Relaxed structures from a DFT study of Y on Ta's site in Ta3N5 (Cmcm)

They can include metastable forms and reference structures, such as a clean host or a free molecule. Learned potentials proposed many of the starting structures, and made any amorphous part.

A periodic cell (N50Ta29Y, charge +1, atomic moments summing to 0.7 μB), relaxed in r2SCAN:
80
Lattice="0 -10.2616 0 0 0 10.2984 -9.6807 -5.1308 0" pbc="T T T"
Ta -7.697 -11.614 0.646
Ta -3.866 -11.622 0.607
N -0.009 -7.021 0.588
Ta -5.813 -6.488 0.598
Ta -1.987 -6.479 0.643
N -5.776 -12.23 0.724
N -0.016 -10.011 0.654
N -3.913 -7.107 0.722
Ta -9.676 -6.878 0.737
N -7.715 -7.136 0.802
N -1.969 -2.006 0.799
N -7.724 -9.772 1.215
N -3.851 -9.769 1.212
N -5.854 -4.637 1.208
N -1.976 -4.642 1.217
N -7.661 -12.576 2.535
Y -0.014 -8.416 2.483
N -2.042 -7.433 2.542
Ta -7.683 -8.287 2.62
Ta -3.888 -8.233 2.568
N -5.803 -7.552 2.59
Ta -2.022 -3.15 2.616
Ta -5.819 -3.103 2.561
N -0.005 -2.505 2.639
N -3.89 -2.428 2.584
N -7.721 -9.808 3.917
N -3.859 -9.79 3.903
N -5.823 -4.658 3.905
N -1.952 -4.674 3.919
N -9.673 -15.046 4.082
N -5.809 -12.259 4.405
N -7.743 -7.137 4.411
N -3.888 -7.131 4.416
N -1.951 -1.998 4.405
Ta -7.773 -11.685 4.487
Ta -3.896 -11.633 4.527
N -0.007 -7.126 4.458
Ta -1.917 -6.551 4.472
Ta -5.796 -6.501 4.522
Ta -0.003 -1.465 4.581
Ta -3.87 -8.902 5.744
Ta -5.821 -3.775 5.742
Ta -2.014 -3.795 5.749
Ta -7.679 -8.927 5.753
Ta -0.006 -8.924 5.773
N -7.746 -13.448 5.921
N -5.803 -8.311 5.905
N -1.938 -8.322 5.924
N -3.887 -3.174 5.904
N -0.006 -3.227 5.946
N -7.688 -10.754 6.343
N -2.033 -5.62 6.342
N -3.883 -10.752 6.36
N -5.82 -5.622 6.361
N -0.005 -0.508 6.578
Ta -9.679 -7.287 7.593
N -5.774 -12.957 7.699
Ta -3.859 -12.261 7.712
Ta -7.645 -12.231 7.671
N -7.735 -7.857 7.712
N -3.912 -7.827 7.692
N -0.002 -7.655 7.663
Ta -5.815 -7.135 7.705
Ta -2.032 -7.096 7.665
N -1.954 -2.717 7.718
N -7.645 -10.722 9.042
N -2.036 -5.589 9.046
N -3.853 -10.741 9.066
N -5.817 -5.611 9.06
N -7.705 -13.388 9.487
Ta -0.013 -8.471 9.485
N -5.814 -8.28 9.52
N -1.99 -8.26 9.476
N -3.879 -3.154 9.528
N -0.003 -3.129 9.537
Ta -7.701 -8.914 9.647
N -0.002 -0.217 9.623
Ta -3.893 -8.884 9.671
Ta -5.808 -3.754 9.662
Ta -1.997 -3.778 9.651

A periodic cell (N50Ta29Y), relaxed in r2SCAN:
80
Lattice="0 -10.2616 0 0 0 10.2984 -9.6807 -5.1308 0" pbc="T T T"
N -9.678 -12.236 0.604
Ta -7.75 -11.654 0.615
Ta -3.882 -11.612 0.587
Ta -5.782 -6.482 0.586
Ta -1.914 -6.518 0.618
N -5.792 -12.237 0.708
N -3.878 -7.107 0.701
N -7.704 -7.116 0.774
Ta -9.672 -6.716 0.756
N -1.965 -1.979 0.772
N -9.67 -15.099 0.857
N -7.714 -9.788 1.208
N -3.85 -9.769 1.206
N -1.95 -4.654 1.208
N -5.832 -4.639 1.204
N -7.663 -12.564 2.556
Y -0.003 -8.451 2.553
Ta -7.613 -8.297 2.554
Ta -3.852 -8.226 2.556
N -9.677 -7.618 2.559
N -5.768 -7.561 2.555
N -2.02 -7.422 2.554
Ta -2.067 -3.168 2.555
Ta -5.834 -3.097 2.554
N -3.904 -2.44 2.554
N -7.712 -9.787 3.907
N -3.845 -9.769 3.905
N -1.95 -4.653 3.908
N -5.827 -4.64 3.908
N -9.667 -15.095 4.246
N -7.706 -7.118 4.335
N -1.967 -1.979 4.339
N -5.792 -12.238 4.4
N -3.881 -7.109 4.406
Ta -9.675 -6.712 4.366
N -9.679 -12.235 4.503
Ta -7.753 -11.655 4.495
Ta -3.884 -11.611 4.528
Ta -5.786 -6.481 4.529
Ta -1.916 -6.519 4.489
Ta -7.702 -8.9 5.745
Ta -1.972 -3.765 5.749
Ta -3.861 -8.878 5.752
Ta -0.002 -8.83 5.822
N -9.673 -8.191 5.841
Ta -5.816 -3.748 5.757
N -7.716 -13.391 5.92
N -5.804 -8.294 5.9
N -1.952 -8.267 5.926
N -3.866 -3.161 5.897
N -7.72 -10.715 6.36
N -3.858 -10.742 6.358
N -5.817 -5.611 6.36
N -1.964 -5.582 6.358
N -9.669 -5.378 6.966
N -5.774 -12.948 7.706
N -9.673 -12.797 7.703
Ta -3.852 -12.28 7.707
Ta -7.709 -12.232 7.705
N -7.738 -7.891 7.707
N -3.892 -7.812 7.705
Ta -9.664 -7.246 7.706
Ta -5.801 -7.152 7.706
Ta -1.948 -7.097 7.705
N -1.928 -2.758 7.706
N -9.678 -5.376 8.423
N -5.812 -5.612 9.05
N -1.959 -5.581 9.049
N -7.718 -10.713 9.051
N -3.853 -10.742 9.052
N -7.719 -13.395 9.49
N -5.805 -8.295 9.514
N -1.952 -8.267 9.484
N -3.866 -3.164 9.517
Ta -0.004 -8.832 9.579
N -9.675 -8.184 9.573
Ta -5.819 -3.75 9.65
Ta -7.703 -8.895 9.662
Ta -3.863 -8.877 9.655
Ta -1.976 -3.764 9.66

A periodic cell (N50Ta29Y, charge +1, atomic moments summing to 0.7 μB), relaxed in r2SCAN:
80
Lattice="0 -10.2616 0 0 0 10.2984 -9.6807 -5.1308 0" pbc="T T T"
N -9.678 -12.238 0.61
Ta -7.73 -11.648 0.625
Ta -3.882 -11.612 0.587
Ta -5.783 -6.481 0.586
Ta -1.933 -6.513 0.628
N -5.791 -12.238 0.707
N -3.879 -7.11 0.7
N -9.67 -15.103 0.826
N -7.703 -7.119 0.773
Ta -9.671 -6.723 0.763
N -1.965 -1.981 0.773
N -7.702 -9.79 1.21
N -3.853 -9.77 1.204
N -1.964 -4.657 1.21
N -5.831 -4.639 1.202
N -7.667 -12.572 2.555
Y -0.002 -8.477 2.557
Ta -7.605 -8.295 2.553
Ta -3.852 -8.231 2.556
N -9.676 -7.628 2.556
N -5.764 -7.556 2.554
N -2.015 -7.431 2.555
Ta -2.076 -3.163 2.553
Ta -5.834 -3.103 2.554
N -3.909 -2.437 2.554
N -7.697 -9.789 3.902
N -3.849 -9.77 3.906
N -1.958 -4.655 3.903
N -5.825 -4.64 3.911
N -9.672 -15.104 4.286
N -7.705 -7.12 4.335
N -1.967 -1.983 4.336
N -5.792 -12.238 4.4
N -3.88 -7.111 4.407
Ta -9.673 -6.723 4.352
N -9.679 -12.237 4.501
Ta -7.732 -11.647 4.488
Ta -3.883 -11.612 4.527
Ta -5.786 -6.481 4.527
Ta -1.934 -6.511 4.482
Ta -7.698 -8.902 5.74
Ta -1.975 -3.769 5.741
Ta -3.869 -8.881 5.751
Ta -0.002 -8.734 5.786
N -9.673 -8.192 5.833
Ta -5.809 -3.751 5.757
N -7.715 -13.4 5.925
N -5.805 -8.294 5.901
N -1.955 -8.274 5.931
N -3.864 -3.164 5.897
N -7.725 -10.718 6.353
N -3.857 -10.743 6.357
N -5.818 -5.611 6.359
N -1.962 -5.586 6.353
N -9.676 -5.367 7.023
N -5.772 -12.941 7.706
N -9.674 -12.802 7.705
Ta -3.857 -12.279 7.706
Ta -7.699 -12.226 7.707
N -7.743 -7.898 7.705
N -3.895 -7.809 7.705
Ta -9.667 -7.297 7.705
Ta -5.797 -7.151 7.704
Ta -1.959 -7.092 7.706
N -1.925 -2.754 7.705
N -9.67 -5.37 8.386
N -5.812 -5.613 9.048
N -7.718 -10.717 9.056
N -3.854 -10.743 9.051
N -1.955 -5.585 9.055
N -7.715 -13.403 9.485
N -5.807 -8.293 9.511
N -1.956 -8.276 9.478
N -3.865 -3.166 9.515
Ta -0.003 -8.735 9.623
N -9.674 -8.189 9.577
Ta -5.81 -3.754 9.649
Ta -7.699 -8.899 9.666
Ta -3.872 -8.881 9.655
Ta -1.979 -3.768 9.668

A periodic cell (N100Ta59Y, charge -2), relaxed in r2SCAN:
160
Lattice="5.8084 -5.1308 10.2984 5.8084 -5.1308 -10.2984 13.553 5.1308 0" pbc="T T T"
Ta 15.496 -1.355 -9.675
N 13.562 -1.964 -9.541
N 5.81 -4.72 -9.22
Ta 9.688 -3.061 -7.724
Ta 13.557 -3.097 -7.724
N 11.627 -2.397 -7.723
N 15.491 -2.419 -7.723
N 9.649 -4.63 -6.383
N 13.547 -4.639 -6.381
N 15.523 0.494 -6.382
N 5.815 -4.72 -6.228
N 9.704 -1.978 -5.865
N 13.562 -1.964 -5.906
N 17.423 -1.987 -5.902
N 21.297 -1.985 -5.903
Ta 9.673 -6.482 -5.775
Ta 7.732 -1.365 -5.77
Ta 11.617 -1.368 -5.756
Ta 15.496 -1.355 -5.771
Ta 19.36 -1.398 -5.712
Ta 5.809 -3.795 -4.5
Ta 9.679 -3.752 -4.534
Ta 13.555 -3.758 -4.535
Ta 17.417 -3.769 -4.529
Ta 15.493 1.378 -4.535
N 3.872 -3.161 -4.369
N 7.747 -3.16 -4.366
N 11.625 -3.164 -4.376
N 15.488 -3.162 -4.386
N 19.359 -3.197 -4.364
N 13.544 1.957 -4.399
N 9.687 -5.611 -3.938
N 13.554 -5.608 -3.935
N 7.789 -0.467 -3.894
N 11.624 -0.481 -3.916
N 15.485 -0.483 -3.927
N 19.356 -0.513 -3.843
N 11.616 -7.804 -2.602
Ta 9.682 -7.141 -2.575
Ta 13.557 -7.141 -2.575
N 9.684 -2.694 -2.57
N 13.558 -2.694 -2.574
N 17.417 -2.715 -2.571
N 21.299 -2.711 -2.574
Ta 3.874 -2.011 -2.572
Ta 7.749 -2.01 -2.572
Ta 11.62 -2.023 -2.569
Ta 15.493 -2.019 -2.575
Ta 19.361 -2.04 -2.56
N 11.609 2.416 -2.577
N 15.49 2.42 -2.574
Ta 13.553 3.091 -2.587
N 5.808 -2.673 -2.547
N 9.632 -5.598 -1.253
N 13.597 -5.598 -1.253
N 17.433 -5.612 -1.232
N 21.295 -5.614 -1.221
N 3.88 -0.48 -1.211
N 7.747 -0.477 -1.213
N 11.609 -0.489 -1.223
N 15.504 -0.486 -1.226
N 19.352 -0.481 -1.207
N 9.68 -8.291 -0.778
N 13.555 -8.292 -0.782
N 3.873 -3.161 -0.755
N 7.744 -3.153 -0.751
N 11.617 -3.166 -0.758
N 15.486 -3.157 -0.758
N 13.55 1.933 -0.783
N 9.679 1.969 -0.761
N 19.352 -3.174 -0.748
Ta 11.616 -8.925 -0.65
Ta 5.808 -3.758 -0.614
Ta 9.674 -3.77 -0.624
Ta 13.556 -3.77 -0.623
Ta 17.421 -3.763 -0.615
Ta 21.3 -3.753 -0.614
Ta 7.746 1.373 -0.614
Ta 11.607 1.362 -0.619
Ta 15.499 1.365 -0.621
N 11.616 -7.019 0.612
Ta 9.69 -6.493 0.625
Ta 13.541 -6.495 0.623
Ta 17.426 -6.499 0.609
Ta 3.865 -1.351 0.627
Ta 7.742 -1.363 0.623
Ta 11.614 -1.375 0.62
Ta 15.488 -1.371 0.619
Ta 19.359 -1.364 0.621
Ta 13.552 3.731 0.566
N 15.513 -7.109 0.717
N 21.274 -1.98 0.72
N 5.802 -1.955 0.765
N 9.677 -1.957 0.765
N 13.552 -1.959 0.764
N 17.419 -1.976 0.763
N 11.614 3.143 0.754
N 15.489 3.146 0.754
N 5.807 -4.64 1.233
N 9.679 -4.632 1.219
N 13.55 -4.634 1.219
N 17.418 -4.65 1.229
N 21.331 -4.637 1.234
N 3.84 0.501 1.235
N 7.738 0.492 1.233
N 11.608 0.477 1.227
N 15.493 0.478 1.226
Y 11.616 -8.256 2.574
N 9.555 -7.359 2.574
N 13.678 -7.358 2.576
Ta 5.798 -3.103 2.575
Ta 9.674 -3.113 2.575
Ta 13.547 -3.114 2.575
Ta 17.417 -3.112 2.575
Ta 21.29 -3.066 2.575
N 3.867 -2.422 2.575
N 7.742 -2.427 2.575
N 11.613 -2.433 2.576
N 15.485 -2.434 2.575
N 19.351 -2.411 2.576
Ta 11.621 2.015 2.575
Ta 15.476 2.017 2.575
N 13.55 2.669 2.575
N 17.419 -4.65 3.922
N 5.808 -4.64 3.917
N 9.68 -4.633 3.932
N 13.551 -4.634 3.932
N 11.608 0.476 3.924
N 15.494 0.478 3.924
N 5.801 -1.955 4.385
N 9.676 -1.957 4.386
N 13.552 -1.958 4.387
N 17.419 -1.975 4.387
N 21.273 -1.98 4.43
N 11.616 -7.02 4.538
Ta 9.689 -6.494 4.527
Ta 7.741 -1.362 4.528
Ta 11.613 -1.375 4.532
Ta 15.487 -1.371 4.533
Ta 19.358 -1.363 4.531
Ta 5.809 -3.759 5.763
Ta 9.675 -3.769 5.774
Ta 13.557 -3.771 5.773
Ta 17.422 -3.763 5.766
Ta 15.5 1.366 5.771
N 3.874 -3.161 5.905
N 7.744 -3.153 5.902
N 11.618 -3.166 5.909
N 15.487 -3.157 5.91
N 9.632 -5.598 6.403
N 11.609 -0.488 6.374
N 15.502 -0.486 6.377
N 19.351 -0.482 6.358
N 9.684 -2.693 7.721
N 13.558 -2.694 7.725
Ta 11.621 -2.023 7.72
Ta 15.493 -2.019 7.727
N 19.358 -0.513 8.994
N 11.625 -3.164 9.527
Ta 9.678 -3.752 9.683

A periodic cell (N100Ta59Y), relaxed in r2SCAN:
160
Lattice="5.8084 -5.1308 10.2984 5.8084 -5.1308 -10.2984 13.553 5.1308 0" pbc="T T T"
Ta 15.489 -1.356 -9.697
N 13.559 -1.962 -9.545
N 5.816 -4.764 -9.202
Ta 9.696 -3.077 -7.717
Ta 13.539 -3.113 -7.733
N 15.473 -2.452 -7.748
N 11.625 -2.396 -7.727
Y 5.832 -3.263 -7.63
N 13.548 -4.651 -6.386
N 9.665 -4.641 -6.384
N 15.538 0.486 -6.382
N 17.393 -2.004 -5.955
N 21.35 -2 -5.963
Ta 19.369 -1.61 -5.992
N 5.819 -4.851 -5.932
N 9.713 -1.993 -5.854
N 13.563 -1.972 -5.914
Ta 9.7 -6.483 -5.781
Ta 7.749 -1.373 -5.76
Ta 11.623 -1.373 -5.757
Ta 15.485 -1.361 -5.776
N 5.819 -1.962 -5.689
Ta 17.405 -3.758 -4.555
Ta 9.689 -3.757 -4.522
Ta 13.553 -3.772 -4.544
Ta 15.504 1.369 -4.52
Ta 5.821 -3.723 -4.366
N 11.638 -3.172 -4.383
N 15.5 -3.182 -4.403
N 19.374 -3.014 -4.448
N 13.548 1.954 -4.403
N 3.86 -3.145 -4.336
N 7.778 -3.146 -4.333
N 9.701 -5.636 -3.947
N 13.554 -5.618 -3.942
N 7.843 -0.452 -3.896
N 11.638 -0.485 -3.922
N 15.493 -0.505 -3.936
N 19.372 -0.209 -3.08
N 11.62 -7.827 -2.615
Ta 9.701 -7.163 -2.575
Ta 13.563 -7.145 -2.573
N 17.433 -2.775 -2.584
N 21.309 -2.775 -2.586
N 9.72 -2.712 -2.569
N 13.577 -2.712 -2.583
Ta 3.862 -1.979 -2.562
Ta 7.794 -1.977 -2.562
Ta 11.639 -2.032 -2.576
Ta 15.495 -2.045 -2.587
N 11.604 2.414 -2.585
N 15.48 2.404 -2.575
Ta 13.548 3.076 -2.586
N 5.823 -2.524 -2.519
Ta 19.373 -2.118 -2.549
N 19.376 -0.289 -1.623
N 9.656 -5.627 -1.246
N 13.583 -5.62 -1.244
N 17.456 -5.604 -1.236
N 21.269 -5.604 -1.23
N 3.865 -0.463 -1.206
N 7.799 -0.461 -1.207
N 11.622 -0.502 -1.237
N 15.513 -0.507 -1.246
N 9.697 -8.313 -0.78
N 13.558 -8.3 -0.784
N 11.632 -3.177 -0.763
N 15.496 -3.176 -0.764
N 3.87 -3.146 -0.771
N 7.778 -3.134 -0.76
N 13.551 1.915 -0.803
N 9.68 1.975 -0.776
N 19.364 -3.07 -0.702
Ta 15.515 1.352 -0.656
Ta 11.635 -8.936 -0.621
Ta 9.689 -3.789 -0.633
Ta 13.558 -3.797 -0.623
Ta 17.414 -3.765 -0.615
Ta 5.825 -3.673 -0.605
Ta 21.335 -3.749 -0.609
Ta 7.749 1.384 -0.612
Ta 11.6 1.35 -0.647
Ta 13.557 3.699 0.526
Ta 9.733 -6.515 0.644
Ta 17.428 -6.5 0.605
Ta 7.775 -1.365 0.616
Ta 11.623 -1.397 0.599
Ta 15.482 -1.391 0.592
Ta 3.875 -1.346 0.61
N 11.631 -7.092 0.677
N 15.512 -7.116 0.722
Ta 13.534 -6.523 0.654
N 5.822 -1.973 0.738
N 21.316 -1.983 0.727
N 11.611 3.131 0.738
N 15.502 3.133 0.744
N 9.695 -1.973 0.765
N 13.558 -1.971 0.763
N 17.411 -1.976 0.758
Ta 19.376 -1.484 0.766
N 5.828 -4.69 1.099
N 13.546 -4.65 1.217
N 17.418 -4.652 1.225
N 9.717 -4.65 1.216
N 21.354 -4.648 1.231
N 3.858 0.494 1.238
N 7.731 0.49 1.228
N 11.579 0.458 1.202
N 15.518 0.457 1.198
N 3.909 -2.478 2.537
N 19.366 -2.393 2.531
Ta 11.546 1.97 2.52
Ta 15.573 1.965 2.519
N 13.558 2.624 2.528
N 9.603 -7.422 2.603
N 13.669 -7.396 2.6
Ta 5.838 -3.15 2.572
Ta 9.693 -3.132 2.571
Ta 13.536 -3.132 2.574
Ta 17.369 -3.129 2.58
Ta 21.349 -3.093 2.591
N 7.756 -2.454 2.559
N 15.484 -2.462 2.572
N 11.623 -2.439 2.572
N 5.834 -4.666 3.885
N 17.407 -4.653 3.918
N 9.716 -4.648 3.933
N 13.526 -4.644 3.934
N 11.607 0.468 3.906
N 15.519 0.466 3.907
N 5.818 -1.988 4.346
N 9.688 -1.958 4.375
N 13.561 -1.957 4.372
N 17.433 -1.978 4.37
N 21.278 -1.995 4.423
Ta 9.698 -6.505 4.545
Ta 7.762 -1.372 4.521
Ta 11.627 -1.375 4.524
Ta 15.488 -1.375 4.533
Ta 19.365 -1.374 4.567
Ta 5.83 -3.756 5.749
Ta 15.538 1.378 5.745
Ta 9.685 -3.762 5.769
Ta 13.565 -3.765 5.77
Ta 17.424 -3.769 5.767
N 3.885 -3.182 5.887
N 7.752 -3.155 5.889
N 11.624 -3.158 5.907
N 15.494 -3.146 5.902
N 19.359 -0.481 6.35
N 9.603 -5.585 6.399
N 11.658 -0.47 6.364
N 15.474 -0.468 6.366
N 9.688 -2.682 7.717
N 13.56 -2.684 7.718
Ta 11.628 -2.013 7.712
Ta 15.482 -2.01 7.716
N 19.369 -0.52 8.986
N 11.629 -3.156 9.517
Ta 9.686 -3.735 9.689

A periodic cell (N100Ta59Y, charge +2), relaxed in r2SCAN:
160
Lattice="5.8084 -5.1308 10.2984 5.8084 -5.1308 -10.2984 13.553 5.1308 0" pbc="T T T"
Ta 15.487 -1.36 -9.692
N 13.559 -1.966 -9.542
N 5.811 -4.763 -9.199
Ta 9.701 -3.067 -7.711
Ta 13.543 -3.102 -7.72
N 11.63 -2.385 -7.722
N 15.476 -2.437 -7.742
Y 5.844 -3.261 -7.648
N 9.692 -4.633 -6.377
N 13.545 -4.647 -6.385
N 15.538 0.49 -6.364
N 17.404 -1.994 -5.955
N 21.352 -1.988 -5.968
Ta 19.374 -1.59 -6.001
N 5.826 -4.83 -5.891
N 13.572 -1.97 -5.906
Ta 9.704 -6.479 -5.783
N 9.725 -1.983 -5.847
Ta 15.495 -1.362 -5.769
Ta 7.801 -1.341 -5.778
N 5.824 -1.915 -5.711
Ta 11.64 -1.367 -5.747
Ta 17.408 -3.766 -4.576
Ta 9.718 -3.761 -4.515
Ta 13.564 -3.773 -4.542
Ta 5.826 -3.5 -4.481
N 19.378 -3.024 -4.46
Ta 15.481 1.366 -4.504
N 11.651 -3.167 -4.377
N 15.509 -3.175 -4.399
N 13.541 1.962 -4.4
N 3.847 -3.158 -4.32
N 7.801 -3.156 -4.321
N 9.702 -5.634 -3.945
N 13.564 -5.618 -3.943
N 11.642 -0.479 -3.915
N 15.496 -0.503 -3.925
N 7.846 -0.45 -3.902
N 19.37 -0.195 -3.08
N 11.624 -7.825 -2.612
Ta 9.711 -7.164 -2.576
Ta 13.567 -7.14 -2.574
N 17.447 -2.756 -2.581
N 9.734 -2.7 -2.565
N 13.585 -2.709 -2.578
N 21.303 -2.749 -2.586
Ta 3.839 -1.969 -2.564
Ta 7.821 -1.966 -2.565
Ta 11.65 -2.022 -2.57
Ta 15.492 -2.048 -2.581
N 11.599 2.427 -2.58
N 15.468 2.421 -2.569
Ta 13.54 3.101 -2.565
N 5.826 -2.525 -2.525
Ta 19.376 -2.211 -2.548
N 19.381 -0.216 -1.825
N 9.664 -5.627 -1.243
N 13.59 -5.617 -1.241
N 17.471 -5.593 -1.231
N 21.255 -5.587 -1.223
N 3.853 -0.468 -1.193
N 7.816 -0.463 -1.196
N 11.628 -0.495 -1.231
N 15.515 -0.508 -1.241
N 9.692 -8.306 -0.779
N 13.562 -8.296 -0.785
N 3.862 -3.182 -0.789
N 7.791 -3.163 -0.773
N 11.645 -3.171 -0.76
N 15.506 -3.173 -0.759
N 13.544 1.921 -0.793
N 9.678 1.993 -0.772
N 19.368 -3.035 -0.671
Ta 15.494 1.347 -0.656
Ta 11.638 -8.921 -0.618
Ta 9.714 -3.79 -0.633
Ta 13.565 -3.795 -0.62
Ta 17.411 -3.765 -0.587
Ta 21.345 -3.748 -0.579
Ta 7.751 1.395 -0.619
Ta 11.598 1.356 -0.646
Ta 5.827 -3.475 -0.528
Ta 13.547 3.7 0.537
Ta 9.737 -6.509 0.646
Ta 13.541 -6.517 0.648
Ta 17.431 -6.506 0.61
Ta 11.638 -1.384 0.603
Ta 15.488 -1.384 0.603
Ta 3.835 -1.315 0.63
Ta 7.816 -1.331 0.634
N 11.635 -7.104 0.667
N 15.514 -7.121 0.721
N 21.317 -1.962 0.748
N 5.823 -1.93 0.73
N 11.605 3.136 0.743
N 15.501 3.139 0.742
N 9.704 -1.967 0.76
N 13.565 -1.968 0.763
N 17.418 -1.961 0.777
Ta 19.377 -1.502 0.862
N 5.828 -4.686 1.043
N 17.405 -4.651 1.232
N 9.741 -4.645 1.217
N 13.545 -4.648 1.22
N 21.365 -4.642 1.239
N 3.837 0.504 1.248
N 7.757 0.5 1.237
N 11.582 0.467 1.204
N 15.503 0.465 1.199
N 3.916 -2.477 2.531
N 7.751 -2.454 2.549
Ta 11.548 1.98 2.521
Ta 15.575 1.968 2.522
N 13.562 2.64 2.518
N 9.613 -7.422 2.61
N 13.676 -7.386 2.604
Ta 5.84 -3.17 2.603
Ta 9.694 -3.125 2.565
Ta 13.538 -3.124 2.566
Ta 17.354 -3.139 2.602
Ta 21.37 -3.106 2.61
N 15.48 -2.452 2.578
N 11.623 -2.431 2.573
N 19.367 -2.43 2.582
N 5.832 -4.674 3.881
N 9.685 -4.64 3.927
N 13.565 -4.634 3.931
N 17.404 -4.649 3.931
N 11.597 0.469 3.906
N 15.529 0.469 3.907
N 5.821 -1.992 4.347
N 9.685 -1.967 4.376
N 13.557 -1.961 4.376
N 17.425 -1.974 4.38
N 21.278 -1.984 4.433
Ta 9.657 -6.472 4.529
Ta 7.762 -1.367 4.521
Ta 11.625 -1.38 4.522
Ta 15.483 -1.376 4.538
Ta 19.354 -1.383 4.592
Ta 15.544 1.374 5.724
Ta 13.565 -3.75 5.78
Ta 17.418 -3.763 5.782
Ta 5.831 -3.75 5.757
Ta 9.684 -3.747 5.778
N 3.887 -3.173 5.89
N 7.751 -3.151 5.894
N 11.624 -3.151 5.907
N 15.491 -3.131 5.911
N 9.602 -5.583 6.393
N 11.662 -0.465 6.365
N 15.468 -0.456 6.369
N 19.353 -0.472 6.356
N 9.693 -2.686 7.719
N 13.559 -2.686 7.722
Ta 11.632 -2.001 7.715
Ta 15.482 -1.993 7.723
N 19.366 -0.509 8.993
N 11.63 -3.149 9.522
Ta 9.685 -3.725 9.681

A periodic cell (N100Ta59Y, charge +4), relaxed in r2SCAN:
160
Lattice="5.8084 -5.1308 10.2984 5.8084 -5.1308 -10.2984 13.553 5.1308 0" pbc="T T T"
Ta 15.496 -1.405 -9.692
N 13.581 -1.991 -9.573
N 5.763 -4.727 -9.212
Y 7.41 -4.819 -7.716
Ta 13.599 -3.125 -7.724
Ta 9.849 -3.037 -7.724
N 15.503 -2.426 -7.724
N 11.72 -2.335 -7.724
N 9.57 -4.622 -6.397
N 13.549 -4.639 -6.363
N 15.494 0.45 -6.358
N 5.752 -4.726 -6.233
N 21.278 -1.828 -6.01
N 13.581 -1.989 -5.876
N 17.399 -2.042 -5.887
N 9.73 -1.931 -5.893
Ta 7.813 -1.412 -5.905
Ta 15.495 -1.403 -5.755
Ta 9.685 -6.496 -5.742
Ta 19.295 -1.463 -5.675
Ta 11.676 -1.354 -5.738
Ta 5.778 -3.916 -4.478
Ta 13.542 -3.766 -4.507
Ta 17.414 -3.792 -4.509
Ta 9.652 -3.731 -4.503
N 3.929 -3.085 -4.473
N 7.646 -3.122 -4.531
Ta 15.542 1.325 -4.539
N 13.6 1.954 -4.464
N 11.593 -3.17 -4.395
N 15.493 -3.178 -4.355
N 19.379 -3.18 -4.351
N 7.626 -0.511 -3.998
N 9.69 -5.586 -3.914
N 13.518 -5.609 -3.894
N 11.667 -0.47 -3.911
N 15.555 -0.488 -3.905
N 19.307 -0.55 -3.807
N 11.588 -7.85 -2.595
Ta 9.69 -7.138 -2.583
N 5.781 -2.722 -2.555
N 9.618 -2.69 -2.622
N 13.544 -2.694 -2.574
Ta 15.494 -2.05 -2.562
Ta 3.882 -2.008 -2.566
Ta 7.677 -1.979 -2.625
Ta 11.615 -2.028 -2.579
N 11.633 2.398 -2.609
N 15.527 2.396 -2.613
Ta 13.579 3.049 -2.643
Ta 13.487 -7.114 -2.527
N 17.441 -2.734 -2.541
N 21.334 -2.737 -2.537
Ta 19.388 -2.084 -2.505
N 7.712 -0.479 -1.257
N 9.633 -5.582 -1.224
N 13.454 -5.639 -1.157
N 17.476 -5.602 -1.24
N 21.364 -5.62 -1.244
N 3.887 -0.458 -1.235
N 11.604 -0.505 -1.234
N 15.504 -0.485 -1.238
N 19.407 -0.508 -1.181
N 11.592 -3.174 -0.787
N 7.709 -3.137 -0.776
N 9.684 1.951 -0.794
N 13.57 1.951 -0.8
Ta 11.587 -9.045 -0.665
N 9.734 -8.222 -0.68
N 15.477 -3.16 -0.746
N 19.408 -3.178 -0.685
N 3.856 -3.123 -0.739
N 13.458 -8.252 -0.629
Ta 5.811 -3.756 -0.604
Ta 13.524 -3.781 -0.604
Ta 17.428 -3.758 -0.621
Ta 21.35 -3.807 -0.61
Ta 9.637 -3.679 -0.619
Ta 11.606 1.338 -0.641
Ta 15.498 1.334 -0.648
Ta 7.733 1.365 -0.643
Ta 9.617 -6.401 0.54
Ta 13.489 3.668 0.527
Ta 17.486 -6.485 0.587
Ta 3.877 -1.367 0.594
Ta 7.723 -1.355 0.608
Ta 11.611 -1.377 0.614
Ta 15.469 -1.378 0.618
Ta 19.341 -1.358 0.621
N 15.541 -7.067 0.743
Ta 13.626 -6.538 0.739
N 9.661 -1.954 0.732
N 11.592 3.09 0.736
N 5.796 -1.969 0.76
N 13.538 -1.979 0.753
N 17.419 -1.95 0.774
N 15.471 3.29 0.851
N 21.361 -1.949 0.974
N 5.787 -4.652 1.239
N 13.575 -4.651 1.239
N 17.377 -4.651 1.217
N 21.296 -4.683 1.209
N 9.592 -4.582 1.21
N 3.757 0.507 1.246
N 7.739 0.491 1.212
N 11.622 0.464 1.215
N 15.476 0.502 1.196
N 11.507 -6.822 1.373
N 10.938 -6.893 2.549
N 13.734 -7.607 2.574
Ta 17.299 -3.166 2.574
Ta 21.025 -3.204 2.573
Ta 5.791 -3.103 2.574
Ta 9.635 -3.075 2.574
Ta 13.511 -3.108 2.573
N 19.255 -2.597 2.574
N 3.87 -2.433 2.574
N 7.727 -2.372 2.574
N 11.589 -2.429 2.574
N 15.442 -2.39 2.574
Ta 11.629 1.982 2.574
Ta 15.486 1.987 2.574
N 13.536 2.708 2.574
N 11.482 -6.796 3.728
N 5.787 -4.65 3.91
N 13.587 -4.651 3.907
N 17.379 -4.65 3.931
N 9.587 -4.58 3.939
N 11.621 0.464 3.933
N 15.477 0.505 3.954
N 21.356 -1.946 4.177
N 5.796 -1.968 4.387
N 9.66 -1.954 4.416
N 13.538 -1.978 4.394
N 17.418 -1.95 4.373
Ta 7.722 -1.354 4.541
Ta 11.612 -1.377 4.533
Ta 15.468 -1.377 4.529
Ta 19.338 -1.357 4.529
Ta 9.606 -6.396 4.613
Ta 5.81 -3.754 5.753
Ta 13.525 -3.785 5.75
Ta 17.429 -3.757 5.769
Ta 9.639 -3.674 5.769
Ta 15.497 1.33 5.8
N 11.594 -3.173 5.933
N 15.478 -3.159 5.894
N 3.854 -3.121 5.886
N 7.708 -3.134 5.925
N 19.402 -0.505 6.33
N 9.625 -5.58 6.375
N 11.604 -0.505 6.382
N 15.502 -0.487 6.388
N 13.545 -2.696 7.722
Ta 15.494 -2.051 7.713
Ta 11.617 -2.028 7.727
N 9.621 -2.693 7.767
N 19.305 -0.547 8.957
N 11.594 -3.171 9.542
Ta 9.654 -3.734 9.652
